Relaxed structures: SnGe5

In SnGe5, one Sn atom in 4 was replaced by Mn, Ga or In. All runs used one cell of 24 atoms, in which the atoms and the lattice relaxed.

SnGe5 (P3m1), relaxed in LDA (VASP):
{"group": "P3m1", "cell": {"a": 4.105, "c": 10.067}, "sites": [["Ge", "1a", 0, 0, 0.0063], ["Ge", "1a", 0, 0, 0.7636], ["Ge", "1b", "1/3", "2/3", 0.4043], ["Ge", "1c", "2/3", "1/3", 0.0831], ["Ge", "1c", "2/3", "1/3", 0.327], ["Sn", "1b", "1/3", "2/3", 0.6657]]}

Mn substituting for Sn in SnGe5 (P3m1), 1 in 4, spin-polarized, relaxed in PBE (GPAW):
{"group": "P3m1", "cell": {"a": 8.235, "c": 10.315}, "sites": [["Ge", "1a", 0, 0, 0.4152], ["Ge", "1b", "1/3", "2/3", 0.0032], ["Ge", "1b", "1/3", "2/3", 0.7617], ["Ge", "1c", "2/3", "1/3", 0.0829], ["Ge", "1c", "2/3", "1/3", 0.3265], ["Ge", "3d", 0.0013, 0.5006, 0.4053], ["Ge", "3d", 0.1645, 0.3289, 0.3275], ["Ge", "3d", 0.1668, 0.3336, 0.0846], ["Ge", "3d", 0.3041, 0.152, 0.7635], ["Ge", "3d", 0.3327, 0.1663, 0.0046], ["Mn", "1a", 0, 0, 0.6554], ["Sn", "3d", 0.503, 0.006, 0.6662]]}

Mn substituting for Sn in SnGe5 (P3m1), 1 in 4, spin-polarized, relaxed in LDA (VASP):
{"group": "P3m1", "cell": {"a": 8.06, "c": 10.101}, "sites": [["Ge", "1a", 0, 0, 0.4177], ["Ge", "1b", "1/3", "2/3", 0.0043], ["Ge", "1b", "1/3", "2/3", 0.7622], ["Ge", "1c", "2/3", "1/3", 0.0808], ["Ge", "1c", "2/3", "1/3", 0.3252], ["Ge", "3d", 0.0009, 0.5005, 0.4051], ["Ge", "3d", 0.1644, 0.3288, 0.3284], ["Ge", "3d", 0.1667, 0.3333, 0.0851], ["Ge", "3d", 0.297, 0.1485, 0.7627], ["Ge", "3d", 0.3319, 0.166, 0.0043], ["Mn", "1a", 0, 0, 0.6545], ["Sn", "3d", 0.5035, 0.007, 0.6662]]}

Ga substituting for Sn in SnGe5 (P3m1), 1 in 4, relaxed in PBE (GPAW):
{"group": "P3m1", "cell": {"a": 8.299, "c": 10.225}, "sites": [["Ga", "1a", 0, 0, 0.6626], ["Ge", "1a", 0, 0, 0.4169], ["Ge", "1b", "1/3", "2/3", 0.0062], ["Ge", "1b", "1/3", "2/3", 0.7624], ["Ge", "1c", "2/3", "1/3", 0.0807], ["Ge", "1c", "2/3", "1/3", 0.3262], ["Ge", "3d", 0.0008, 0.5004, 0.4051], ["Ge", "3d", 0.1647, 0.3295, 0.3292], ["Ge", "3d", 0.1661, 0.3322, 0.0843], ["Ge", "3d", 0.3146, 0.1573, 0.7596], ["Ge", "3d", 0.3324, 0.1662, 0.0027], ["Sn", "3d", 0.5027, 0.0055, 0.6674]]}

Ga substituting for Sn in SnGe5 (P3m1), 1 in 4, relaxed in LDA (VASP):
{"group": "P3m1", "cell": {"a": 8.132, "c": 10.021}, "sites": [["Ga", "1a", 0, 0, 0.6623], ["Ge", "1a", 0, 0, 0.4185], ["Ge", "1b", "1/3", "2/3", 0.0072], ["Ge", "1b", "1/3", "2/3", 0.7632], ["Ge", "1c", "2/3", "1/3", 0.0797], ["Ge", "1c", "2/3", "1/3", 0.3255], ["Ge", "3d", 0.0007, 0.5004, 0.4048], ["Ge", "3d", 0.1645, 0.329, 0.3297], ["Ge", "3d", 0.1659, 0.3318, 0.0846], ["Ge", "3d", 0.3122, 0.1561, 0.7592], ["Ge", "3d", 0.3321, 0.166, 0.0024], ["Sn", "3d", 0.5029, 0.0059, 0.6672]]}

In substituting for Sn in SnGe5 (P3m1), 1 in 4, relaxed in PBE (GPAW):
{"group": "P3m1", "cell": {"a": 8.339, "c": 10.313}, "sites": [["Ge", "1a", 0, 0, 0.4031], ["Ge", "1b", "1/3", "2/3", 0.0026], ["Ge", "1b", "1/3", "2/3", 0.7608], ["Ge", "1c", "2/3", "1/3", 0.0861], ["Ge", "1c", "2/3", "1/3", 0.3287], ["Ge", "3d", 0.0006, 0.5003, 0.4055], ["Ge", "3d", 0.1663, 0.3326, 0.3259], ["Ge", "3d", 0.1674, 0.3348, 0.0829], ["Ge", "3d", 0.3272, 0.1636, 0.7659], ["Ge", "3d", 0.3345, 0.1673, 0.0065], ["In", "1a", 0, 0, 0.6585], ["Sn", "3d", 0.5021, 0.0043, 0.6668]]}

In substituting for Sn in SnGe5 (P3m1), 1 in 4, relaxed in LDA (VASP):
{"group": "P3m1", "cell": {"a": 8.172, "c": 10.117}, "sites": [["Ge", "1a", 0, 0, 0.4031], ["Ge", "1b", "1/3", "2/3", 0.0027], ["Ge", "1b", "1/3", "2/3", 0.7611], ["Ge", "1c", "2/3", "1/3", 0.0858], ["Ge", "1c", "2/3", "1/3", 0.3285], ["Ge", "3d", 0.0005, 0.5003, 0.4054], ["Ge", "3d", 0.1664, 0.3328, 0.326], ["Ge", "3d", 0.1674, 0.3348, 0.083], ["Ge", "3d", 0.3258, 0.1629, 0.766], ["Ge", "3d", 0.3343, 0.1672, 0.0066], ["In", "1a", 0, 0, 0.6577], ["Sn", "3d", 0.5024, 0.0047, 0.6666]]}
